Relaxed structures: PdInSn

Films of PdInSn with (11-20) faces were cut to different thicknesses. Each has the bulk's composition, and bare surfaces. The in-plane lattice was held at the bulk's, and all atoms relaxed.

PdInSn (P3m1), relaxed in PBE (VASP):
{"group": "P3m1", "cell": {"a": 3.43, "c": 6.51}, "sites": [["In", "1a", 0, 0, 0.032], ["Pd", "1b", "1/3", "2/3", 0.337], ["Sn", "1c", "2/3", "1/3", 0.6309]]}

The (11-20) surface of PdInSn (P3m1), 3.4 Å film, relaxed in PBE (VASP):
6
Lattice="6.5094 0 0 0 5.9415 0 0 0 14.7112" pbc="T T F"
Sn 2.333 5.445 6.404
In 6.402 2.477 6.64
Pd 4.284 0.99 7.354
Pd 4.284 3.961 7.357
In 6.402 5.448 8.072
Sn 2.333 2.474 8.307

The (11-20) surface of PdInSn (P3m1), 5.1 Å film, relaxed in PBE (VASP):
9
Lattice="6.5094 0 0 0 5.9415 0 0 0 16.4224" pbc="T T F"
In 6.284 2.866 6.44
Sn 2.404 5.074 6.547
Pd 4.332 0.987 6.828
Sn 2.307 2.144 8.211
Pd 4.311 3.954 8.211
In 6.399 5.756 8.211
Pd 4.332 0.987 9.595
Sn 2.404 5.074 9.875
In 6.284 2.866 9.982

The (11-20) surface of PdInSn (P3m1), 6.8 Å film, relaxed in PBE (VASP):
12
Lattice="6.5094 0 0 0 5.9415 0 0 0 18.1336" pbc="T T F"
In 6.236 2.931 6.425
Sn 2.443 5.06 6.551
Pd 4.355 0.989 6.953
Sn 2.32 2.104 8.203
Pd 4.298 3.952 8.228
In 6.386 5.758 8.236
Pd 4.298 0.982 9.905
In 6.386 2.787 9.897
Sn 2.32 5.075 9.931
Pd 4.355 3.96 11.18
Sn 2.443 2.09 11.583
In 6.236 5.902 11.709

The (11-20) surface of PdInSn (P3m1), 8.6 Å film, relaxed in PBE (VASP):
15
Lattice="6.5094 0 0 0 5.9415 0 0 0 19.8448" pbc="T T F"
In 6.274 2.852 6.435
Sn 2.418 5.104 6.514
Pd 4.334 0.989 7.081
Pd 4.3 3.977 8.098
In 6.448 5.753 8.249
Sn 2.277 2.136 8.282
Pd 4.336 0.956 9.922
In 6.2 2.923 9.922
Sn 2.459 5.002 9.922
Sn 2.277 2.136 11.563
In 6.448 5.753 11.596
Pd 4.3 3.977 11.747
Pd 4.334 0.989 12.764
Sn 2.418 5.104 13.331
In 6.274 2.852 13.41
